Relaxed structures: GaAlBN3

One point defect at a time was put into GaAlBN3: B vacancy; Al vacancy. The perfect cell has 36 atoms. Its lattice was held, and the atoms relaxed.

GaAlBN3 (Cc), relaxed in r2SCAN+rVV10:
{"group": "Cc", "cell": {"a": 8.829, "b": 5.108, "c": 5.578, "beta": 120.8}, "sites": [["Al", "4a", 0.4166, 0.0884, 0.5141], ["B", "4a", 0.0778, 0.0744, 0.4908], ["Ga", "4a", 0.2504, 0.4111, 0.9876], ["N", "4a", 0.0446, 0.3763, 0.406], ["N", "4a", 0.1878, 0.0531, 0.8576], ["N", "4a", 0.4029, 0.4234, 0.3838]]}

A neutral B vacancy in GaAlBN3 (Cc), 36-atom cell, spin-polarized, relaxed in HSE06 (doubtful: the cell, or its vacuum, may be too small for this result):
35
Lattice="-2.898 0 4.7492 5.9329 0 4.8342 4.4154 7.6676 0.0425" pbc="T T T"
N 5.438 7.414 1.411
N 2.457 2.256 1.872
N 3.692 4.529 1.967
Ga 0.757 3.01 2.336
Ga 5.293 5.609 2.316
B 3.694 2.969 2.394
Al 2.2 5.52 2.444
Al 2.257 0.547 2.48
N 3.578 2.823 4.116
N 7.995 5.339 4.139
N 0.954 2.912 4.238
N 5.41 5.53 4.227
N 5.39 0.388 4.257
N 2.111 0.638 4.336
N 2.127 5.686 4.285
N 6.557 3.186 4.382
Ga -0.71 2.102 4.726
Ga 3.771 4.651 4.714
B 2.084 7.176 4.708
Ga 8.145 7.195 4.669
N -0.966 0.113 4.836
B 2.199 2.187 4.766
Al 0.713 4.621 4.839
B 6.64 4.715 4.784
Al 5.133 2.083 4.962
Al 5.209 7.153 5.032
N 2.14 2.317 6.483
N 6.566 4.855 6.497
N 8.233 7.172 6.546
N 3.995 4.76 6.608
N 5.127 2.056 6.779
N 5.228 7.058 6.883
Ga 2.387 0.523 7.126
B 5.227 5.492 7.187
Al 3.714 3.053 7.255

A neutral B vacancy in GaAlBN3 (Cc), 36-atom cell, spin-polarized, relaxed in PBEsol (doubtful: the cell, or its vacuum, may be too small for this result):
35
Lattice="-2.898 0 4.7582 5.9432 0 4.8496 4.4206 7.6753 0.0457" pbc="T T T"
N 5.429 7.441 1.418
N 2.464 2.249 1.883
N 3.69 4.522 1.977
Ga 5.283 5.618 2.321
Ga 0.783 3.019 2.353
B 3.699 2.969 2.404
Al 2.206 5.57 2.435
Al 2.277 0.53 2.5
N 3.575 2.827 4.123
N 7.999 5.346 4.152
N 5.416 5.525 4.237
N 5.394 0.386 4.258
N 0.954 2.908 4.252
N 2.127 5.696 4.296
N 2.122 0.641 4.355
N 6.57 3.189 4.395
Ga 3.764 4.66 4.722
B 2.084 7.187 4.712
Ga 8.163 7.2 4.75
N -0.965 0.12 4.834
Ga -0.711 2.104 4.75
B 2.202 2.181 4.785
B 6.649 4.719 4.8
Al 5.135 2.084 4.943
Al 0.711 4.629 4.852
Al 5.219 7.16 5.039
N 2.138 2.304 6.495
N 6.572 4.848 6.514
N 4.001 4.756 6.624
N 8.335 7.231 6.607
N 5.148 2.087 6.774
N 5.236 7.045 6.892
Ga 2.412 0.485 7.13
B 5.236 5.495 7.21
Al 3.696 3.046 7.277

A neutral B vacancy in GaAlBN3 (Cc), 36-atom cell, spin-polarized, relaxed in r2SCAN (doubtful: the cell, or its vacuum, may be too small for this result):
35
Lattice="-2.9041 0 4.7771 5.9312 0 4.854 4.4176 7.6722 0.0384" pbc="T T T"
N 5.417 7.423 1.424
N 2.454 2.245 1.89
N 3.682 4.527 1.965
Ga 5.275 5.608 2.329
Ga 0.775 3.016 2.365
B 3.691 2.968 2.397
Al 2.203 5.562 2.444
Al 2.269 0.525 2.493
N 3.57 2.829 4.14
N 7.993 5.349 4.163
N 5.4 5.525 4.245
N 5.383 0.386 4.269
N 2.111 0.632 4.349
N 0.942 2.91 4.265
N 2.122 5.691 4.3
N 6.562 3.182 4.385
Ga 3.755 4.658 4.741
B 2.082 7.186 4.73
Ga 8.15 7.201 4.749
N -0.964 0.126 4.836
Ga -0.717 2.108 4.778
B 2.192 2.178 4.785
B 6.64 4.716 4.794
Al 5.129 2.086 4.943
Al 0.709 4.63 4.862
Al 5.208 7.157 5.043
N 2.13 2.302 6.523
N 6.563 4.843 6.537
N 3.981 4.754 6.642
N 8.291 7.219 6.609
N 5.131 2.096 6.767
N 5.223 7.05 6.893
Ga 2.391 0.49 7.16
B 5.221 5.496 7.215
Al 3.69 3.046 7.288

A neutral B vacancy in GaAlBN3 (Cc), 36-atom cell, spin-polarized, relaxed in r2SCAN+rVV10 (doubtful: the cell, or its vacuum, may be too small for this result):
35
Lattice="-2.8997 0 4.7649 5.9291 0 4.8458 4.4144 7.6617 0.0404" pbc="T T T"
N 5.409 7.416 1.425
N 2.455 2.243 1.882
N 3.682 4.522 1.965
Ga 5.274 5.603 2.325
Ga 0.773 3.008 2.355
B 3.69 2.964 2.395
Al 2.204 5.551 2.441
Al 2.266 0.527 2.487
N 3.571 2.823 4.132
N 7.989 5.341 4.157
N 5.399 5.518 4.238
N 5.381 0.387 4.26
N 2.112 0.632 4.342
N 0.946 2.908 4.254
N 2.123 5.683 4.293
N 6.556 3.178 4.385
Ga 3.756 4.651 4.73
B 2.082 7.177 4.718
Ga 8.146 7.192 4.733
N -0.96 0.127 4.815
Ga -0.714 2.103 4.756
B 2.194 2.178 4.777
B 6.637 4.71 4.791
Al 5.126 2.081 4.946
Al 0.711 4.623 4.852
Al 5.205 7.149 5.032
N 2.132 2.302 6.507
N 6.562 4.839 6.524
N 3.983 4.747 6.63
N 8.288 7.209 6.595
N 5.127 2.077 6.769
N 5.222 7.042 6.882
Ga 2.391 0.494 7.142
B 5.221 5.488 7.203
Al 3.691 3.041 7.277

A neutral Al vacancy in GaAlBN3 (Cc), 36-atom cell, spin-polarized, relaxed in HSE06:
35
Lattice="-2.898 0 4.7492 5.9329 0 4.8342 4.4154 7.6676 0.0425" pbc="T T T"
N 5.013 7.404 1.738
N 2.454 2.165 1.866
N 3.651 4.49 2.006
B -0.771 0.382 2.294
Ga 0.799 2.994 2.342
Al 2.189 0.422 2.423
B 3.684 2.945 2.402
Ga 5.223 5.612 2.402
Al 2.185 5.569 2.467
N -0.991 0.35 3.979
N 3.596 2.855 4.128
N 5.421 0.396 4.239
N 1.005 2.963 4.241
N 8.009 5.342 4.235
N 2.322 0.765 4.297
N 5.446 5.367 4.273
N 2.184 5.752 4.349
N 6.616 3.17 4.411
Ga -0.601 2.082 4.732
Ga 8.167 7.184 4.741
B 2.197 7.273 4.747
B 2.233 2.225 4.79
Ga 3.761 4.709 4.797
Al 5.156 2.097 4.882
Al 0.751 4.662 4.878
B 6.688 4.707 4.863
N 2.134 2.289 6.502
N 6.556 4.82 6.552
N 8.363 7.269 6.644
N 3.956 4.719 6.679
N 5.141 1.922 6.754
N 5.143 6.987 6.909
Ga 2.269 0.418 7.046
B 5.203 5.493 7.16
Al 3.703 3.001 7.282

A neutral Al vacancy in GaAlBN3 (Cc), 36-atom cell, spin-polarized, relaxed in PBEsol:
35
Lattice="-2.898 0 4.7582 5.9432 0 4.8496 4.4206 7.6753 0.0457" pbc="T T T"
N 5.019 7.408 1.732
N 2.465 2.158 1.873
N 3.652 4.489 1.999
B -0.774 0.382 2.323
Ga 0.802 2.993 2.336
B 3.691 2.948 2.411
Ga 5.225 5.614 2.425
Al 2.156 0.43 2.489
Al 2.191 5.568 2.474
N -0.98 0.341 3.974
N 3.605 2.872 4.129
N 1.012 2.96 4.243
N 8.022 5.356 4.216
N 2.303 0.749 4.339
N 5.457 5.405 4.285
N 6.641 3.177 4.427
N 2.194 5.762 4.356
Ga -0.586 2.049 4.74
B 2.221 7.283 4.75
B 2.245 2.214 4.789
Ga 3.787 4.738 4.803
Ga 8.159 7.212 4.763
Al 5.167 2.109 4.89
Al 0.762 4.667 4.88
B 6.678 4.72 4.856
N 2.14 2.298 6.518
N 6.563 4.827 6.566
N 3.97 4.726 6.694
N 8.379 7.274 6.664
N 5.154 1.921 6.766
N 5.151 6.983 6.993
Ga 2.283 0.432 7.051
B 5.216 5.47 7.21
Al 3.715 3.002 7.303
N 2.534 0.396 9.001

A neutral Al vacancy in GaAlBN3 (Cc), 36-atom cell, spin-polarized, relaxed in r2SCAN:
35
Lattice="-2.9041 0 4.7771 5.9312 0 4.854 4.4176 7.6722 0.0384" pbc="T T T"
N 5.016 7.403 1.746
N 2.453 2.159 1.874
N 3.648 4.494 1.993
B -0.773 0.382 2.314
B 3.686 2.948 2.403
Ga 0.797 2.993 2.351
Ga 5.221 5.611 2.424
Al 2.159 0.432 2.476
Al 2.188 5.567 2.477
N -0.985 0.347 3.999
N 3.6 2.869 4.147
N 8.012 5.359 4.24
N 5.408 0.393 4.256
N 2.3 0.745 4.329
N 1 2.962 4.256
N 5.44 5.393 4.288
N 6.625 3.168 4.418
N 2.183 5.753 4.358
Ga -0.597 2.067 4.763
B 2.234 2.212 4.791
Ga 3.77 4.729 4.819
Ga 8.147 7.204 4.783
B 2.199 7.275 4.752
Al 5.158 2.105 4.897
Al 0.754 4.666 4.894
B 6.674 4.716 4.856
N 2.132 2.291 6.544
N 6.554 4.822 6.583
N 3.951 4.722 6.705
N 8.356 7.271 6.68
N 5.139 1.925 6.772
N 5.137 6.987 6.976
Ga 2.272 0.433 7.088
B 5.201 5.474 7.193
Al 3.703 3.003 7.314

A neutral Al vacancy in GaAlBN3 (Cc), 36-atom cell, spin-polarized, relaxed in r2SCAN+rVV10:
35
Lattice="-2.8997 0 4.7649 5.9291 0 4.8458 4.4144 7.6617 0.0404" pbc="T T T"
N 5.013 7.393 1.739
N 2.453 2.156 1.871
N 3.647 4.488 1.996
B -0.769 0.38 2.31
Ga 0.797 2.989 2.346
B 3.683 2.943 2.404
Ga 5.218 5.604 2.422
Al 2.163 0.427 2.462
Al 2.187 5.559 2.475
N -0.979 0.343 3.992
N 3.598 2.863 4.139
N 5.408 0.394 4.247
N 1.001 2.958 4.248
N 8.009 5.352 4.231
N 2.301 0.744 4.319
N 5.439 5.396 4.287
N 6.62 3.166 4.414
N 2.182 5.744 4.353
B 2.2 7.265 4.749
Ga -0.596 2.064 4.75
B 2.232 2.211 4.79
Ga 3.769 4.722 4.808
Ga 8.147 7.192 4.773
Al 5.155 2.102 4.89
Al 0.754 4.659 4.886
B 6.671 4.714 4.855
N 2.133 2.288 6.526
N 6.553 4.815 6.569
N 3.951 4.714 6.694
N 8.355 7.26 6.668
N 5.138 1.922 6.763
N 5.137 6.977 6.942
Ga 2.271 0.429 7.068
B 5.201 5.469 7.177
Al 3.702 2.997 7.301
